Relaxed structures: BaSrMg2

In BaSrMg2, every Sr atom was replaced by Li, Ca or La. Each began in the structure of BaSrMg2, and the atoms and the lattice relaxed within its symmetry.

BaSrMg2 (P4/mmm), relaxed in LDA (GPAW):
{"group": "P4/mmm", "cell": {"a": 5.881, "c": 4.104}, "sites": [["Ba", "1b", 0, 0, 0.5], ["Mg", "2f", 0, 0.5, 0], ["Sr", "1d", 0.5, 0.5, 0.5]]}

BaSrMg2 (P4/mmm), relaxed in MS0 (VASP):
{"group": "P4/mmm", "cell": {"a": 6.062, "c": 4.255}, "sites": [["Ba", "1b", 0, 0, 0.5], ["Mg", "2f", 0, 0.5, 0], ["Sr", "1d", 0.5, 0.5, 0.5]]}

BaLiMg2 (P4/mmm), unstable to distortion according to a learned potential, relaxed in MS0 (VASP):
{"group": "P4/mmm", "cell": {"a": 5.921, "c": 3.745}, "sites": [["Ba", "1b", 0, 0, 0.5], ["Li", "1d", 0.5, 0.5, 0.5], ["Mg", "2f", 0, 0.5, 0]]}

BaLiMg2 (P4/mmm), unstable to distortion according to a learned potential, relaxed in r2SCAN (VASP):
{"group": "P4/mmm", "cell": {"a": 5.975, "c": 3.714}, "sites": [["Ba", "1b", 0, 0, 0.5], ["Li", "1d", 0.5, 0.5, 0.5], ["Mg", "2f", 0, 0.5, 0]]}

BaLiMg2 (P4/mmm), unstable to distortion according to a learned potential, relaxed in HSE06 (our DFT code):
{"group": "P4/mmm", "cell": {"a": 5.957, "c": 3.833}, "sites": [["Ba", "1b", 0, 0, 0.5], ["Li", "1d", 0.5, 0.5, 0.5], ["Mg", "2f", 0, 0.5, 0]]}

BaCaMg2 (P4/mmm), relaxed in MS0 (VASP):
{"group": "P4/mmm", "cell": {"a": 5.996, "c": 4.033}, "sites": [["Ba", "1b", 0, 0, 0.5], ["Ca", "1d", 0.5, 0.5, 0.5], ["Mg", "2f", 0, 0.5, 0]]}

BaCaMg2 (P4/mmm), relaxed in r2SCAN (VASP):
{"group": "P4/mmm", "cell": {"a": 6.001, "c": 4.029}, "sites": [["Ba", "1b", 0, 0, 0.5], ["Ca", "1d", 0.5, 0.5, 0.5], ["Mg", "2f", 0, 0.5, 0]]}

BaCaMg2 (P4/mmm), relaxed in HSE06 (our DFT code):
{"group": "P4/mmm", "cell": {"a": 6.102, "c": 3.925}, "sites": [["Ba", "1b", 0, 0, 0.5], ["Ca", "1d", 0.5, 0.5, 0.5], ["Mg", "2f", 0, 0.5, 0]]}

BaLaMg2 (P4/mmm), relaxed in LDA (GPAW):
{"group": "P4/mmm", "cell": {"a": 5.758, "c": 3.917}, "sites": [["Ba", "1b", 0, 0, 0.5], ["La", "1d", 0.5, 0.5, 0.5], ["Mg", "2f", 0, 0.5, 0]]}

BaLaMg2 (P4/mmm), relaxed in MS0 (VASP):
{"group": "P4/mmm", "cell": {"a": 5.9, "c": 4.05}, "sites": [["Ba", "1b", 0, 0, 0.5], ["La", "1d", 0.5, 0.5, 0.5], ["Mg", "2f", 0, 0.5, 0]]}

BaLaMg2 (P4/mmm), relaxed in r2SCAN (VASP):
{"group": "P4/mmm", "cell": {"a": 5.921, "c": 4.081}, "sites": [["Ba", "1b", 0, 0, 0.5], ["La", "1d", 0.5, 0.5, 0.5], ["Mg", "2f", 0, 0.5, 0]]}

BaLaMg2 (P4/mmm), relaxed in HSE06 (our DFT code):
{"group": "P4/mmm", "cell": {"a": 5.896, "c": 4.153}, "sites": [["Ba", "1b", 0, 0, 0.5], ["La", "1d", 0.5, 0.5, 0.5], ["Mg", "2f", 0, 0.5, 0]]}

BaCaMg2 (P4/mmm), held on the lattice of BaSrMg2, relaxed in PBEsol (our DFT code):
{"group": "P4/mmm", "cell": {"a": 5.969, "c": 4.167}, "sites": [["Ba", "1b", 0, 0, 0.5], ["Ca", "1d", 0.5, 0.5, 0.5], ["Mg", "2f", 0, 0.5, 0]]}

BaCaMg2 (P4/mmm), held on the lattice of BaSrMg2, relaxed in MS0 (VASP):
{"group": "P4/mmm", "cell": {"a": 6.062, "c": 4.255}, "sites": [["Ba", "1b", 0, 0, 0.5], ["Ca", "1d", 0.5, 0.5, 0.5], ["Mg", "2f", 0, 0.5, 0]]}

BaCaMg2 (P4/mmm), held on the lattice of BaSrMg2, relaxed in r2SCAN (VASP):
{"group": "P4/mmm", "cell": {"a": 6.07, "c": 4.261}, "sites": [["Ba", "1b", 0, 0, 0.5], ["Ca", "1d", 0.5, 0.5, 0.5], ["Mg", "2f", 0, 0.5, 0]]}

BaCaMg2 (P4/mmm), held on the lattice of BaSrMg2, relaxed in HSE06 (our DFT code):
{"group": "P4/mmm", "cell": {"a": 6.061, "c": 4.325}, "sites": [["Ba", "1b", 0, 0, 0.5], ["Ca", "1d", 0.5, 0.5, 0.5], ["Mg", "2f", 0, 0.5, 0]]}
